Relaxed structures: CdSiCTe

Films of CdSiCTe with (11-20) faces were cut to different thicknesses. Each has the bulk's composition, and bare surfaces. Indices refer to the conventional cell of the ordered crystal (P3m1). The in-plane lattice was held at the bulk's, and all atoms relaxed.

CdSiCTe (P3m1), relaxed in PBEsol (GPAW):
{"group": "P3m1", "cell": {"a": 3.846, "c": 6.745}, "sites": [["C", "1a", 0, 0, 0.3597], ["Cd", "1b", "1/3", "2/3", 0.4221], ["Si", "1a", 0, 0, 0.0995], ["Te", "1b", "1/3", "2/3", 0.8787]]}

The (11-20) surface of CdSiCTe (P3m1), 3.9 Å film, relaxed in PBEsol (GPAW):
8
Lattice="6.7444 0 0 0 6.6615 0 0 0 14.929" pbc="T T F"
Te 0.868 3.367 6.433
C 4.457 5.427 6.416
Si 6.108 5.317 6.931
Cd 3.675 3.652 7.297
Cd 3.675 0.322 7.633
Si 6.108 1.987 7.998
Te 0.868 0.036 8.496
C 4.457 2.096 8.513

The (11-20) surface of CdSiCTe (P3m1), 5.8 Å film, relaxed in PBEsol (GPAW):
12
Lattice="6.7444 0 0 0 6.6615 0 0 0 16.8581" pbc="T T F"
Te 0.692 3.216 6.312
Si 6.239 5.513 6.431
C 4.542 5.379 6.787
Cd 3.508 3.522 6.887
Te 0.783 0.057 8.429
Cd 3.974 0.069 8.429
C 4.408 2.228 8.429
Si 6.193 2.357 8.429
Cd 3.508 3.522 9.972
C 4.542 5.379 10.071
Si 6.239 5.513 10.427
Te 0.692 3.216 10.547

The (11-20) surface of CdSiCTe (P3m1), 7.7 Å film, relaxed in PBEsol (GPAW):
16
Lattice="6.7444 0 0 0 6.6615 0 0 0 18.7871" pbc="T T F"
Te 0.706 3.237 6.263
Si 6.238 5.504 6.439
C 4.564 5.301 6.866
Cd 3.423 3.526 7.036
Si 6.147 2.316 8.32
Te 0.788 0.048 8.428
Cd 3.966 0.055 8.386
C 4.383 2.218 8.477
C 4.383 5.549 10.31
Te 0.788 3.379 10.359
Cd 3.966 3.386 10.402
Si 6.147 5.646 10.467
Cd 3.423 0.195 11.751
C 4.564 1.971 11.921
Si 6.238 2.173 12.348
Te 0.706 6.568 12.525
